Hexagonal MnCoAs from first principles

MnCoAs was built from MnNiP (P-62m) by replacing Ni by Co, then replacing P by As.

How was it computed?
VASP relaxed the cell in PBE, with PBE PAW potentials (Mn_pv, Co, As), a 500 eV cutoff, Gaussian smearing of 0.1 eV. A copy was also relaxed with the machine-learned potential MACE-MPA-0.

Computing times, on virtual CPUs of a shared server
Method | k-points | One run
PBE (VASP) | 7×7×9 | 4.4 min on 2 CPUs
MACE-MPA-0 | n/a | under 1 s on 1 CPU
One run is the wall time to compute the 9-atom cell from scratch, at fixed geometry with those k-points, plus any analysis of its bands, orbitals and charges, which differs between methods.

The density of states is a broadened average over interpolated bands, and can be 20% or more from the value at the Fermi level itself. The formation energy's elemental references include antiferromagnetic fcc Mn. The spins were started parallel, and another order may lie lower.

What does the calculation predict?
Formation energy (eV/atom): PBE gives −0.265, MACE-MPA-0 gives −0.273
Spin moment per atom (μB): PBE gives 1.05
Volume per atom (Å³): PBE gives 12.87, MACE-MPA-0 gives 13.17
Bulk modulus (GPa): MACE-MPA-0 gives 140
Density of states within 0.4 eV of E_F (states/eV per atom): PBE gives 0.67

It has no band gap in PBE, and the states at the Fermi level are mainly Co d and Mn d. In Quantum ESPRESSO, PBE gives a formation energy of −0.222 eV/atom.

What is known of its stability?
At 0 K, MACE-MPA-0 finds no imaginary vibration in a supercell of 72 atoms.

Where are the atoms?
data_MnCoAs
_symmetry_space_group_name_H-M 'P-62m'
_symmetry_Int_Tables_number 189
_cell_length_a 6.109
_cell_length_b 6.109
_cell_length_c 3.584
_cell_angle_alpha 90
_cell_angle_beta 90
_cell_angle_gamma 120
loop_
_atom_site_label
_atom_site_fract_x
_atom_site_fract_y
_atom_site_fract_z
As1 0 0 0
As2 0.3333 0.6667 0.5
Mn1 0 0.5895 0
Co1 0 0.2544 0.5